Relaxed structures: GeO2

The outermost plane of O on both faces of a (101) film of GeO2 was replaced by S or Se. The film has 18 atoms in its cell. They relaxed, at the in-plane lattice that an earlier step gave it.

A (101) film of GeO2, about 7 Å thick, relaxed in PBEsol:
18
Lattice="4.4279 0 0 0 5.2845 0 0 0 19.314" pbc="T T F"
O 1.482 2.099 6.29
O 0.732 4.742 6.29
Ge 1.728 0.638 7.212
Ge 0.486 3.28 7.212
O 3.642 2.289 7.941
O 3 4.931 7.941
O 1.05 0.765 8.912
O 1.164 3.408 8.912
Ge 0 2.136 9.657
Ge 2.214 4.779 9.657
O 3.264 0.865 10.402
O 3.378 3.507 10.402
O 0.786 1.984 11.373
O 1.428 4.626 11.373
Ge 3.942 0.992 12.102
Ge 2.7 3.635 12.102
O 2.946 2.173 13.024
O 3.696 4.815 13.024

A (101) film of GeO2, about 7 Å thick, with S for the outermost O, relaxed in PBEsol:
18
Lattice="4.4279 0 0 0 5.2845 0 0 0 19.7339" pbc="T T F"
S 0.426 0.102 6.092
S 1.788 2.745 6.092
Ge 2.21 1.035 7.422
Ge 0.004 3.677 7.422
O 3.628 2.169 8.187
O 3.014 4.811 8.187
O 1.373 1.019 9.12
O 0.841 3.661 9.12
Ge 0 2.136 9.867
Ge 2.214 4.779 9.867
O 3.587 0.611 10.614
O 3.055 3.254 10.614
O 0.8 2.104 11.547
O 1.414 4.746 11.547
Ge 4.424 0.596 12.312
Ge 2.218 3.238 12.312
S 2.64 1.528 13.641
S 4.002 4.17 13.641

A (101) film of GeO2, about 7 Å thick, with Se for the outermost O, relaxed in PBEsol:
18
Lattice="4.4279 0 0 0 5.2845 0 0 0 19.7339" pbc="T T F"
Se 1.873 1.452 5.934
Se 0.341 4.094 5.934
Ge 4.368 0.6 7.401
Ge 2.274 3.242 7.401
O 3.606 2.106 8.21
O 3.035 4.748 8.21
O 0.846 0.625 9.093
O 1.367 3.267 9.093
Ge 0 2.136 9.867
Ge 2.214 4.779 9.867
O 3.06 1.005 10.641
O 3.581 3.648 10.641
O 0.821 2.167 11.524
O 1.392 4.809 11.524
Ge 2.154 1.031 12.332
Ge 0.06 3.673 12.332
Se 4.087 0.179 13.8
Se 2.555 2.821 13.8
